Relaxed structures: ZrCoGe

A uniaxial stress strained ZrCoGe along [010]. Positive strain is tensile. The atoms and the rest of the lattice relaxed, so that the only stress is the imposed one.

ZrCoGe (Pnma), relaxed in r2SCAN:
{"group": "Pnma", "cell": {"a": 6.543, "b": 3.923, "c": 7.172}, "sites": [["Co", "4c", 0.1395, 0.75, 0.5699], ["Ge", "4c", 0.2252, 0.25, 0.3969], ["Zr", "4c", 0.0061, 0.75, 0.2012]]}

ZrCoGe (Pnma), relaxed in PBEsol:
{"group": "Pnma", "cell": {"a": 6.485, "b": 3.897, "c": 7.138}, "sites": [["Co", "4c", 0.1423, 0.75, 0.5698], ["Ge", "4c", 0.2243, 0.25, 0.3956], ["Zr", "4c", 0.007, 0.75, 0.1991]]}

ZrCoGe (Pnma), relaxed in HSE06:
{"group": "Pnma", "cell": {"a": 6.539, "b": 3.914, "c": 7.13}, "sites": [["Co", "4c", 0.1333, 0.75, 0.5688], ["Ge", "4c", 0.2287, 0.25, 0.3981], ["Zr", "4c", 0.0063, 0.75, 0.2046]]}

ZrCoGe (Pnma), -2% uniaxial strain along [010], relaxed in r2SCAN:
{"group": "Pnma", "cell": {"a": 6.57, "b": 3.845, "c": 7.237}, "sites": [["Co", "4c", 0.1387, 0.75, 0.5712], ["Ge", "4c", 0.2256, 0.25, 0.3965], ["Zr", "4c", 0.0092, 0.75, 0.1994]]}

ZrCoGe (Pnma), -2% uniaxial strain along [010], relaxed in PBEsol:
{"group": "Pnma", "cell": {"a": 6.512, "b": 3.819, "c": 7.206}, "sites": [["Co", "4c", 0.1411, 0.75, 0.571], ["Ge", "4c", 0.225, 0.25, 0.3948], ["Zr", "4c", 0.0104, 0.75, 0.1972]]}

ZrCoGe (Pnma), -2% uniaxial strain along [010], relaxed in HSE06:
{"group": "Pnma", "cell": {"a": 6.568, "b": 3.836, "c": 7.186}, "sites": [["Co", "4c", 0.1328, 0.75, 0.5705], ["Ge", "4c", 0.2287, 0.25, 0.398], ["Zr", "4c", 0.0087, 0.75, 0.2031]]}

ZrCoGe (Pnma), -1% uniaxial strain along [010], relaxed in r2SCAN:
{"group": "Pnma", "cell": {"a": 6.556, "b": 3.885, "c": 7.204}, "sites": [["Co", "4c", 0.1391, 0.75, 0.5705], ["Ge", "4c", 0.2254, 0.25, 0.3967], ["Zr", "4c", 0.0077, 0.75, 0.2004]]}

ZrCoGe (Pnma), -1% uniaxial strain along [010], relaxed in PBEsol:
{"group": "Pnma", "cell": {"a": 6.499, "b": 3.858, "c": 7.171}, "sites": [["Co", "4c", 0.1416, 0.75, 0.5704], ["Ge", "4c", 0.2246, 0.25, 0.3952], ["Zr", "4c", 0.0087, 0.75, 0.1982]]}

ZrCoGe (Pnma), -1% uniaxial strain along [010], relaxed in HSE06:
{"group": "Pnma", "cell": {"a": 6.554, "b": 3.875, "c": 7.157}, "sites": [["Co", "4c", 0.133, 0.75, 0.5696], ["Ge", "4c", 0.2287, 0.25, 0.3981], ["Zr", "4c", 0.0074, 0.75, 0.2039]]}

ZrCoGe (Pnma), +1% uniaxial strain along [010], relaxed in r2SCAN:
{"group": "Pnma", "cell": {"a": 6.529, "b": 3.963, "c": 7.142}, "sites": [["Co", "4c", 0.14, 0.75, 0.5692], ["Ge", "4c", 0.2249, 0.25, 0.3971], ["Zr", "4c", 0.0046, 0.75, 0.202]]}

ZrCoGe (Pnma), +1% uniaxial strain along [010], relaxed in PBEsol:
{"group": "Pnma", "cell": {"a": 6.471, "b": 3.936, "c": 7.106}, "sites": [["Co", "4c", 0.143, 0.75, 0.5692], ["Ge", "4c", 0.2239, 0.25, 0.3959], ["Zr", "4c", 0.0053, 0.75, 0.2]]}

ZrCoGe (Pnma), +1% uniaxial strain along [010], relaxed in HSE06:
{"group": "Pnma", "cell": {"a": 6.526, "b": 3.953, "c": 7.104}, "sites": [["Co", "4c", 0.1335, 0.75, 0.568], ["Ge", "4c", 0.2287, 0.25, 0.3981], ["Zr", "4c", 0.005, 0.75, 0.2053]]}

ZrCoGe (Pnma), +2% uniaxial strain along [010], relaxed in r2SCAN:
{"group": "Pnma", "cell": {"a": 6.516, "b": 4.002, "c": 7.113}, "sites": [["Co", "4c", 0.1405, 0.75, 0.5687], ["Ge", "4c", 0.2246, 0.25, 0.3972], ["Zr", "4c", 0.003, 0.75, 0.2027]]}

ZrCoGe (Pnma), +2% uniaxial strain along [010], relaxed in PBEsol:
{"group": "Pnma", "cell": {"a": 6.459, "b": 3.975, "c": 7.075}, "sites": [["Co", "4c", 0.1438, 0.75, 0.5688], ["Ge", "4c", 0.2234, 0.25, 0.3962], ["Zr", "4c", 0.0036, 0.75, 0.2008]]}

ZrCoGe (Pnma), +2% uniaxial strain along [010], relaxed in HSE06:
{"group": "Pnma", "cell": {"a": 6.512, "b": 3.992, "c": 7.079}, "sites": [["Co", "4c", 0.1338, 0.75, 0.5672], ["Ge", "4c", 0.2286, 0.25, 0.3981], ["Zr", "4c", 0.0038, 0.75, 0.2059]]}

ZrCoGe (Pnma), +2% uniaxial strain along [010], other dimensions held, relaxed in r2SCAN:
{"group": "Pnma", "cell": {"a": 6.542, "b": 4.002, "c": 7.173}, "sites": [["Co", "4c", 0.1397, 0.75, 0.5689], ["Ge", "4c", 0.2251, 0.25, 0.3976], ["Zr", "4c", 0.0039, 0.75, 0.2032]]}

ZrCoGe (Pnma), +2% uniaxial strain along [010], other dimensions held, relaxed in PBEsol:
{"group": "Pnma", "cell": {"a": 6.485, "b": 3.975, "c": 7.138}, "sites": [["Co", "4c", 0.1431, 0.75, 0.569], ["Ge", "4c", 0.2239, 0.25, 0.3964], ["Zr", "4c", 0.0045, 0.75, 0.2011]]}

ZrCoGe (Pnma), +2% uniaxial strain along [010], other dimensions held, relaxed in HSE06:
{"group": "Pnma", "cell": {"a": 6.539, "b": 3.992, "c": 7.13}, "sites": [["Co", "4c", 0.1329, 0.75, 0.5674], ["Ge", "4c", 0.2291, 0.25, 0.3985], ["Zr", "4c", 0.0045, 0.75, 0.2064]]}
